Relaxed structures: Cd8Zn6SeS13

A second Se atom was put on S sites at different distances from the first, in Se-doped Cd4Zn3S7. All runs used one cell of 28 atoms, in which the atoms and the lattice relaxed.

Cd8Zn6SeS13 (C2), relaxed in HSE06:
{"group": "C2", "cell": {"a": 5.679, "b": 40.31, "c": 5.679, "beta": 90.1}, "sites": [["Cd", "4c", 0.2436, 0.8897, 0.7435], ["Cd", "4c", 0.2484, 0.2461, 0.2484], ["Cd", "4c", 0.2484, 0.4663, 0.7516], ["Cd", "4c", 0.2491, 0.0428, 0.7489], ["S", "2a", 0, 0.0811, 0], ["S", "2a", 0, 0.2075, 0], ["S", "2a", 0, 0.5048, 0], ["S", "2a", 0, 0.6445, 0], ["S", "2a", 0, 0.7845, 0], ["S", "2a", 0, 0.928, 0], ["S", "2b", 0, 0.0043, 0.5], ["S", "2b", 0, 0.1444, 0.5], ["S", "2b", 0, 0.2845, 0.5], ["S", "2b", 0, 0.428, 0.5], ["S", "2b", 0, 0.5812, 0.5], ["S", "2b", 0, 0.708, 0.5], ["S", "2b", 0, 0.8494, 0.5], ["Se", "2a", 0, 0.3497, 0], ["Zn", "4c", 0.2425, 0.8162, 0.2576], ["Zn", "4c", 0.2494, 0.6762, 0.2508], ["Zn", "4c", 0.25, 0.1128, 0.2497]]}

Cd8Zn6SeS13 (C2), relaxed in PBEsol:
{"group": "C2", "cell": {"a": 5.609, "b": 39.931, "c": 5.609, "beta": 90.11}, "sites": [["Cd", "4c", 0.2431, 0.3896, 0.2431], ["Cd", "4c", 0.2482, 0.9664, 0.2519], ["Cd", "4c", 0.2482, 0.746, 0.7482], ["Cd", "4c", 0.249, 0.5431, 0.2487], ["S", "2a", 0, 0.0816, 0], ["S", "2a", 0, 0.2077, 0], ["S", "2a", 0, 0.349, 0], ["S", "2a", 0, 0.5044, 0], ["S", "2a", 0, 0.6445, 0], ["S", "2a", 0, 0.7845, 0], ["S", "2a", 0, 0.9279, 0], ["S", "2b", 0, 0.005, 0.5], ["S", "2b", 0, 0.1445, 0.5], ["S", "2b", 0, 0.2845, 0.5], ["S", "2b", 0, 0.4279, 0.5], ["S", "2b", 0, 0.5816, 0.5], ["S", "2b", 0, 0.7071, 0.5], ["Se", "2b", 0, 0.8493, 0.5], ["Zn", "4c", 0.2422, 0.316, 0.7579], ["Zn", "4c", 0.2493, 0.1761, 0.7509], ["Zn", "4c", 0.25, 0.613, 0.7496]]}

Cd8Zn6SeS13 (C2), relaxed in r2SCAN:
{"group": "C2", "cell": {"a": 5.649, "b": 40.299, "c": 5.649, "beta": 90.11}, "sites": [["Cd", "4c", 0.2432, 0.8894, 0.7431], ["Cd", "4c", 0.2483, 0.4664, 0.7518], ["Cd", "4c", 0.2483, 0.2459, 0.2483], ["Cd", "4c", 0.249, 0.0433, 0.7488], ["S", "2a", 0, 0.0819, 0], ["S", "2a", 0, 0.207, 0], ["S", "2a", 0, 0.5051, 0], ["S", "2a", 0, 0.6446, 0], ["S", "2a", 0, 0.7845, 0], ["S", "2a", 0, 0.9278, 0], ["S", "2b", 0, 0.0045, 0.5], ["S", "2b", 0, 0.1446, 0.5], ["S", "2b", 0, 0.2845, 0.5], ["S", "2b", 0, 0.4278, 0.5], ["S", "2b", 0, 0.5819, 0.5], ["S", "2b", 0, 0.7075, 0.5], ["S", "2b", 0, 0.8488, 0.5], ["Se", "2a", 0, 0.3491, 0], ["Zn", "4c", 0.2424, 0.8159, 0.2576], ["Zn", "4c", 0.2493, 0.676, 0.2508], ["Zn", "4c", 0.25, 0.6132, 0.7504]]}

Cd4Zn3SeS6 (C2), close pair, relaxed in HSE06:
{"group": "C2", "cell": {"a": 5.699, "b": 40.427, "c": 5.7, "beta": 90.0}, "sites": [["Cd", "4c", 0.2421, 0.1092, 0.2542], ["Cd", "4c", 0.2425, 0.7554, 0.7458], ["Cd", "4c", 0.2475, 0.5332, 0.2497], ["Cd", "4c", 0.2492, 0.9572, 0.2506], ["S", "2a", 0, 0.0709, 0], ["S", "2a", 0, 0.3565, 0], ["S", "2a", 0, 0.495, 0], ["S", "2a", 0, 0.7938, 0], ["S", "2a", 0, 0.9191, 0], ["S", "2b", 0, 0.1492, 0.5], ["S", "2b", 0, 0.2933, 0.5], ["S", "2b", 0, 0.4191, 0.5], ["S", "2b", 0, 0.5715, 0.5], ["S", "2b", 0, 0.7155, 0.5], ["S", "2b", 0, 0.8562, 0.5], ["S", "2b", 0, 0.9954, 0.5], ["Se", "2a", 0, 0.2155, 0], ["Se", "2a", 0, 0.6491, 0], ["Zn", "4c", 0.2481, 0.3249, 0.7504], ["Zn", "4c", 0.2495, 0.8878, 0.7497], ["Zn", "4c", 0.2499, 0.6823, 0.2662]]}

Cd4Zn3SeS6 (C2), close pair, relaxed in PBEsol:
{"group": "C2", "cell": {"a": 5.628, "b": 40.048, "c": 5.63, "beta": 90.0}, "sites": [["Cd", "4c", 0.2413, 0.1093, 0.2543], ["Cd", "4c", 0.2419, 0.7556, 0.7456], ["Cd", "4c", 0.247, 0.5331, 0.2498], ["Cd", "4c", 0.2489, 0.9569, 0.2508], ["S", "2a", 0, 0.0709, 0], ["S", "2a", 0, 0.3564, 0], ["S", "2a", 0, 0.4947, 0], ["S", "2a", 0, 0.7941, 0], ["S", "2a", 0, 0.9187, 0], ["S", "2b", 0, 0.1495, 0.5], ["S", "2b", 0, 0.2936, 0.5], ["S", "2b", 0, 0.4187, 0.5], ["S", "2b", 0, 0.5716, 0.5], ["S", "2b", 0, 0.7155, 0.5], ["S", "2b", 0, 0.8561, 0.5], ["S", "2b", 0, 0.9953, 0.5], ["Se", "2a", 0, 0.2155, 0], ["Se", "2a", 0, 0.6494, 0], ["Zn", "4c", 0.2479, 0.325, 0.7504], ["Zn", "4c", 0.2495, 0.8876, 0.7497], ["Zn", "4c", 0.2498, 0.6825, 0.2669]]}

Cd4Zn3SeS6 (C2), close pair, relaxed in r2SCAN:
{"group": "C2", "cell": {"a": 5.669, "b": 40.415, "c": 5.67, "beta": 90.0}, "sites": [["Cd", "4c", 0.2414, 0.1095, 0.2545], ["Cd", "4c", 0.242, 0.7557, 0.7454], ["Cd", "4c", 0.2471, 0.5331, 0.2497], ["Cd", "4c", 0.249, 0.9567, 0.2508], ["S", "2a", 0, 0.071, 0], ["S", "2a", 0, 0.3564, 0], ["S", "2a", 0, 0.4946, 0], ["S", "2a", 0, 0.7942, 0], ["S", "2a", 0, 0.9184, 0], ["S", "2b", 0, 0.1498, 0.5], ["S", "2b", 0, 0.2938, 0.5], ["S", "2b", 0, 0.4184, 0.5], ["S", "2b", 0, 0.5716, 0.5], ["S", "2b", 0, 0.7154, 0.5], ["S", "2b", 0, 0.856, 0.5], ["S", "2b", 0, 0.9951, 0.5], ["Se", "2a", 0, 0.2156, 0], ["Se", "2a", 0, 0.6496, 0], ["Zn", "4c", 0.248, 0.325, 0.7504], ["Zn", "4c", 0.2495, 0.8874, 0.7497], ["Zn", "4c", 0.2498, 0.6826, 0.2662]]}

Cd4Zn3SeS6 (C2), middle pair, relaxed in HSE06:
{"group": "C2", "cell": {"a": 5.699, "b": 40.435, "c": 5.699, "beta": 90.2}, "sites": [["Cd", "4c", 0.243, 0.8903, 0.7428], ["Cd", "4c", 0.2455, 0.7477, 0.7455], ["Cd", "4c", 0.2485, 0.4663, 0.7519], ["Cd", "4c", 0.2499, 0.5423, 0.252], ["S", "2a", 0, 0.08, 0], ["S", "2a", 0, 0.5045, 0], ["S", "2a", 0, 0.6431, 0], ["S", "2a", 0, 0.7858, 0], ["S", "2a", 0, 0.9282, 0], ["S", "2b", 0, 0.0039, 0.5], ["S", "2b", 0, 0.1431, 0.5], ["S", "2b", 0, 0.2858, 0.5], ["S", "2b", 0, 0.4283, 0.5], ["S", "2b", 0, 0.5805, 0.5], ["S", "2b", 0, 0.7079, 0.5], ["S", "2b", 0, 0.85, 0.5], ["Se", "2a", 0, 0.2076, 0], ["Se", "2a", 0, 0.3507, 0], ["Zn", "4c", 0.2417, 0.6747, 0.2584], ["Zn", "4c", 0.2437, 0.8173, 0.2562], ["Zn", "4c", 0.2484, 0.1117, 0.248]]}

Cd4Zn3SeS6 (C2), middle pair, relaxed in PBEsol:
{"group": "C2", "cell": {"a": 5.629, "b": 40.055, "c": 5.629, "beta": 90.22}, "sites": [["Cd", "4c", 0.2424, 0.3902, 0.242], ["Cd", "4c", 0.2452, 0.2476, 0.2452], ["Cd", "4c", 0.2483, 0.9664, 0.2523], ["Cd", "4c", 0.2499, 0.5426, 0.2475], ["S", "2a", 0, 0.081, 0], ["S", "2a", 0, 0.2076, 0], ["S", "2a", 0, 0.3496, 0], ["S", "2a", 0, 0.504, 0], ["S", "2a", 0, 0.6431, 0], ["S", "2a", 0, 0.7858, 0], ["S", "2a", 0, 0.9282, 0], ["S", "2b", 0, 0.0047, 0.5], ["S", "2b", 0, 0.1432, 0.5], ["S", "2b", 0, 0.2858, 0.5], ["S", "2b", 0, 0.4281, 0.5], ["S", "2b", 0, 0.5804, 0.5], ["Se", "2b", 0, 0.7073, 0.5], ["Se", "2b", 0, 0.8504, 0.5], ["Zn", "4c", 0.2414, 0.1746, 0.7588], ["Zn", "4c", 0.2436, 0.3171, 0.7564], ["Zn", "4c", 0.2483, 0.6119, 0.7479]]}

Cd4Zn3SeS6 (C2), middle pair, relaxed in r2SCAN:
{"group": "C2", "cell": {"a": 5.669, "b": 40.424, "c": 5.669, "beta": 90.22}, "sites": [["Cd", "4c", 0.2424, 0.39, 0.2421], ["Cd", "4c", 0.2451, 0.2475, 0.2451], ["Cd", "4c", 0.2483, 0.9664, 0.2522], ["Cd", "4c", 0.2499, 0.5428, 0.2477], ["S", "2a", 0, 0.0813, 0], ["S", "2a", 0, 0.2074, 0], ["S", "2a", 0, 0.3494, 0], ["S", "2a", 0, 0.5042, 0], ["S", "2a", 0, 0.6432, 0], ["S", "2a", 0, 0.7858, 0], ["S", "2a", 0, 0.9281, 0], ["S", "2b", 0, 0.0048, 0.5], ["S", "2b", 0, 0.1432, 0.5], ["S", "2b", 0, 0.2858, 0.5], ["S", "2b", 0, 0.428, 0.5], ["S", "2b", 0, 0.5807, 0.5], ["Se", "2b", 0, 0.7072, 0.5], ["Se", "2b", 0, 0.8502, 0.5], ["Zn", "4c", 0.2418, 0.1746, 0.7584], ["Zn", "4c", 0.2439, 0.317, 0.7561], ["Zn", "4c", 0.2484, 0.6121, 0.748]]}

Cd4Zn3SeS6 (C2), far pair, relaxed in HSE06:
{"group": "C2", "cell": {"a": 5.697, "b": 40.441, "c": 5.697, "beta": 90.1}, "sites": [["Cd", "4c", 0.2425, 0.5443, 0.2423], ["Cd", "4c", 0.2445, 0.4648, 0.7555], ["Cd", "4c", 0.2451, 0.3887, 0.2451], ["Cd", "4c", 0.2484, 0.7461, 0.7481], ["S", "2a", 0, 0.0824, 0], ["S", "2a", 0, 0.2083, 0], ["S", "2a", 0, 0.3489, 0], ["S", "2a", 0, 0.5043, 0], ["S", "2a", 0, 0.645, 0], ["S", "2a", 0, 0.7842, 0], ["S", "2a", 0, 0.9267, 0], ["S", "2b", 0, 0.1454, 0.5], ["S", "2b", 0, 0.2842, 0.5], ["S", "2b", 0, 0.4267, 0.5], ["S", "2b", 0, 0.5823, 0.5], ["S", "2b", 0, 0.7078, 0.5], ["Se", "2b", 0, 0.0047, 0.5], ["Se", "2b", 0, 0.8487, 0.5], ["Zn", "4c", 0.2418, 0.3157, 0.7583], ["Zn", "4c", 0.2488, 0.1138, 0.2516], ["Zn", "4c", 0.2498, 0.1767, 0.7514]]}

Cd4Zn3SeS6 (C2), far pair, relaxed in PBEsol:
{"group": "C2", "cell": {"a": 5.626, "b": 40.069, "c": 5.626, "beta": 90.11}, "sites": [["Cd", "4c", 0.2419, 0.5446, 0.2417], ["Cd", "4c", 0.2445, 0.4648, 0.7555], ["Cd", "4c", 0.2448, 0.3885, 0.2448], ["Cd", "4c", 0.2482, 0.746, 0.7478], ["S", "2a", 0, 0.0829, 0], ["S", "2a", 0, 0.208, 0], ["S", "2a", 0, 0.3485, 0], ["S", "2a", 0, 0.5044, 0], ["S", "2a", 0, 0.6451, 0], ["S", "2a", 0, 0.7842, 0], ["S", "2a", 0, 0.9266, 0], ["S", "2b", 0, 0.1455, 0.5], ["S", "2b", 0, 0.2843, 0.5], ["S", "2b", 0, 0.4266, 0.5], ["S", "2b", 0, 0.5828, 0.5], ["S", "2b", 0, 0.7074, 0.5], ["Se", "2b", 0, 0.005, 0.5], ["Se", "2b", 0, 0.8483, 0.5], ["Zn", "4c", 0.2414, 0.3155, 0.7587], ["Zn", "4c", 0.2487, 0.114, 0.2517], ["Zn", "4c", 0.2498, 0.1766, 0.7516]]}

Cd4Zn3SeS6 (C2), far pair, relaxed in r2SCAN:
{"group": "C2", "cell": {"a": 5.667, "b": 40.43, "c": 5.667, "beta": 90.11}, "sites": [["Cd", "4c", 0.2421, 0.0448, 0.7419], ["Cd", "4c", 0.2445, 0.9649, 0.2554], ["Cd", "4c", 0.2447, 0.8884, 0.7447], ["Cd", "4c", 0.2483, 0.2459, 0.248], ["S", "2a", 0, 0.0831, 0], ["S", "2a", 0, 0.2073, 0], ["S", "2a", 0, 0.6455, 0], ["S", "2a", 0, 0.7842, 0], ["S", "2a", 0, 0.9266, 0], ["S", "2b", 0, 0.0046, 0.5], ["S", "2b", 0, 0.1451, 0.5], ["S", "2b", 0, 0.2842, 0.5], ["S", "2b", 0, 0.4266, 0.5], ["S", "2b", 0, 0.5831, 0.5], ["S", "2b", 0, 0.7078, 0.5], ["S", "2b", 0, 0.8482, 0.5], ["Se", "2a", 0, 0.3482, 0], ["Se", "2a", 0, 0.5051, 0], ["Zn", "4c", 0.2418, 0.8154, 0.2583], ["Zn", "4c", 0.2488, 0.6142, 0.7516], ["Zn", "4c", 0.2498, 0.6766, 0.2515]]}
